Relaxed structures: SrZn2AlSi

In SrZn2AlSi, a fraction x of the Al atoms was replaced by In. Every composition used one cell of 10 atoms with 2 of these sites, and the atoms and the lattice relaxed.

SrZn2AlSi (C2), relaxed in PBEsol (our DFT code):
{"group": "C2", "cell": {"a": 5.897, "b": 10.932, "c": 4.153, "beta": 134.69}, "sites": [["Al", "2a", 0, 0.7487, 0], ["Si", "2b", 0, 0.609, 0.5], ["Sr", "2b", 0, 0.0001, 0.5], ["Zn", "2a", 0, 0.2474, 0], ["Zn", "2b", 0, 0.3838, 0.5]]}

SrZn2AlSi (C2), relaxed in AM05 (VASP):
{"group": "C2", "cell": {"a": 5.901, "b": 10.951, "c": 4.156, "beta": 134.7}, "sites": [["Al", "2b", 0, 0.7485, 0.5], ["Si", "2a", 0, 0.6092, 0], ["Sr", "2a", 0, 0.0002, 0], ["Zn", "2a", 0, 0.3842, 0], ["Zn", "2b", 0, 0.247, 0.5]]}

SrZn2AlSi (C2), relaxed in OFR2 (VASP):
{"group": "C2", "cell": {"a": 5.912, "b": 10.936, "c": 4.163, "beta": 134.63}, "sites": [["Al", "2b", 0, 0.7492, 0.5], ["Si", "2a", 0, 0.6095, 0], ["Sr", "2a", 0, 0.9993, 0], ["Zn", "2a", 0, 0.3832, 0], ["Zn", "2b", 0, 0.248, 0.5]]}

Sr2Zn4AlInSi2 (C2), relaxed in AM05 (VASP):
{"group": "C2", "cell": {"a": 6.007, "b": 11.047, "c": 5.997, "beta": 90.65}, "sites": [["Al", "2a", 0, 0.9966, 0], ["In", "2b", 0, 0.5027, 0.5], ["Si", "4c", 0.2433, 0.8565, 0.2417], ["Sr", "4c", 0.2498, 0.2507, 0.2532], ["Zn", "2a", 0, 0.4959, 0], ["Zn", "2b", 0, 0.9973, 0.5], ["Zn", "4c", 0.2411, 0.1357, 0.7619]]}

Sr2Zn4AlInSi2 (C2), relaxed in OFR2 (VASP):
{"group": "C2", "cell": {"a": 6.016, "b": 11.021, "c": 6.007, "beta": 90.66}, "sites": [["Al", "2b", 0, 0.4971, 0.5], ["In", "2a", 0, 0.0028, 0], ["Si", "4c", 0.2432, 0.3566, 0.7416], ["Sr", "4c", 0.2495, 0.7496, 0.7533], ["Zn", "2a", 0, 0.4989, 0], ["Zn", "2b", 0, 0.9975, 0.5], ["Zn", "4c", 0.2415, 0.6347, 0.2618]]}

Sr2Zn4AlInSi2 (C2), relaxed in HSE06 (our DFT code):
{"group": "C2", "cell": {"a": 6.096, "b": 11.216, "c": 6.078, "beta": 91.14}, "sites": [["Al", "2b", 0, 0.4954, 0.5], ["In", "2a", 0, 0.0024, 0], ["Si", "4c", 0.243, 0.3572, 0.7411], ["Sr", "4c", 0.2499, 0.7503, 0.7535], ["Zn", "2a", 0, 0.4974, 0], ["Zn", "2b", 0, 0.9956, 0.5], ["Zn", "4c", 0.2414, 0.6362, 0.2623]]}

SrZn2InSi (C2), relaxed in PBEsol (our DFT code):
{"group": "C2", "cell": {"a": 6.085, "b": 11.139, "c": 4.278, "beta": 134.55}, "sites": [["In", "2a", 0, 0.7509, 0], ["Si", "2b", 0, 0.6036, 0.5], ["Sr", "2b", 0, 0.0007, 0.5], ["Zn", "2a", 0, 0.2468, 0], ["Zn", "2b", 0, 0.3871, 0.5]]}

SrZn2InSi (C2), relaxed in OFR2 (VASP):
{"group": "C2", "cell": {"a": 6.102, "b": 11.136, "c": 4.289, "beta": 134.54}, "sites": [["In", "2b", 0, 0.7508, 0.5], ["Si", "2a", 0, 0.6037, 0], ["Sr", "2a", 0, 0.9997, 0], ["Zn", "2a", 0, 0.3865, 0], ["Zn", "2b", 0, 0.2483, 0.5]]}
